Relaxed structures: KLaAs

In KLaAs, every K atom was replaced by Rb or Cs. Each began in the structure of KLaAs, and the atoms and the lattice relaxed within its symmetry.

KLaAs (Imm2), unstable to distortion according to a learned potential, relaxed in PBEsol (VASP):
{"group": "Imm2", "cell": {"a": 4.454, "b": 4.954, "c": 16.485}, "sites": [["As", "2b", 0, 0.5, 0.1313], ["As", "2b", 0, 0.5, 0.8673], ["K", "2a", 0, 0, 0.9945], ["K", "2b", 0, 0.5, 0.322], ["La", "2a", 0, 0, 0.4972], ["La", "2b", 0, 0.5, 0.6876]]}

RbLaAs (Imm2), unstable to distortion according to a learned potential, relaxed in PBEsol (VASP):
{"group": "Imm2", "cell": {"a": 4.468, "b": 5.18, "c": 16.651}, "sites": [["As", "2a", 0, 0, 0.1288], ["As", "2a", 0, 0, 0.8668], ["La", "2a", 0, 0, 0.6895], ["La", "2b", 0, 0.5, 0.4993], ["Rb", "2a", 0, 0, 0.3216], ["Rb", "2b", 0, 0.5, 0.994]]}

CsLaAs (Imm2), unstable to distortion according to a learned potential, relaxed in PBEsol (VASP):
{"group": "Imm2", "cell": {"a": 4.413, "b": 5.649, "c": 16.421}, "sites": [["As", "2a", 0, 0, 0.1246], ["As", "2a", 0, 0, 0.8619], ["Cs", "2a", 0, 0, 0.324], ["Cs", "2b", 0, 0.5, 0.0109], ["La", "2a", 0, 0, 0.6859], ["La", "2b", 0, 0.5, 0.4928]]}

RbLaAs (Imm2), held on the lattice of KLaAs, relaxed in r2SCAN (VASP):
{"group": "Imm2", "cell": {"a": 4.535, "b": 5.012, "c": 16.637}, "sites": [["As", "2b", 0, 0.5, 0.1312], ["As", "2b", 0, 0.5, 0.8653], ["La", "2a", 0, 0, 0.5004], ["La", "2b", 0, 0.5, 0.6885], ["Rb", "2a", 0, 0, 0.9907], ["Rb", "2b", 0, 0.5, 0.3239]]}

RbLaAs (Imm2), held on the lattice of KLaAs, relaxed in PBEsol (VASP):
{"group": "Imm2", "cell": {"a": 4.454, "b": 4.954, "c": 16.485}, "sites": [["As", "2b", 0, 0.5, 0.1303], ["As", "2b", 0, 0.5, 0.8664], ["La", "2a", 0, 0, 0.4979], ["La", "2b", 0, 0.5, 0.6885], ["Rb", "2a", 0, 0, 0.9951], ["Rb", "2b", 0, 0.5, 0.3219]]}
